ZrWGe2Si2 (Amm2)

ZrWGe2Si2 was derived from VWGe2Si2 (Amm2; itself made from WSi2 by substitution) by replacing V by Zr.

The geometry is from r2SCAN (our DFT code, 500 eV cutoff) under symmetry constraints. Values from PBE (our DFT code) and the machine-learned potential PET-OMat-S follow a separate relaxation.

Computing times, on virtual CPUs of a shared Intel Xeon (Granite Rapids) server
Method | k-points | One run
r2SCAN (our DFT code) | 8×9×9 | 3.4 min on 1 CPU
r2SCAN (VASP) | 8×9×9 | not given
PBE (our DFT code) | 8×9×9 | 1.8 min on 1 CPU
PET-OMat-S | n/a | under 1 s on 1 CPU
One run is the wall time to compute the 6-atom cell from scratch, at fixed geometry with those k-points, plus any analysis of its bands, orbitals and charges, which differs between methods.

The density of states is a broadened average over interpolated bands, and can be 20% or more from the value at the Fermi level itself.

The crystal is orthorhombic (Amm2). Its primitive cell in POSCAR format:
ZrWGe2Si2
1.0
4.7286 0 0
0 -2.3715 -4.1855
0 2.3715 -4.1855
Si Zr Ge W
2 1 2 1
Direct
0 0.3356 0.3356
0.5 0.8337 0.8337
0 0.9987 0.9987
0 0.6686 0.6686
0.5 0.1673 0.1673
0.5 0.4961 0.4961

Property | r2SCAN | PBE | PET-OMat-S
Formation energy (eV/atom) | −0.149 | −0.208 | −0.189
Volume per atom (Å³) | 15.65 | 15.90 | 15.91
Bulk modulus (GPa) | n/a | n/a | 136
Density of states at E_F (states/eV per atom) | 0.33 | 0.36 | n/a

It has no band gap in r2SCAN, and the states at the Fermi level are mainly Zr d and W d.

At 0 K, PET-OMat-S finds no imaginary vibration in a supercell of 48 atoms.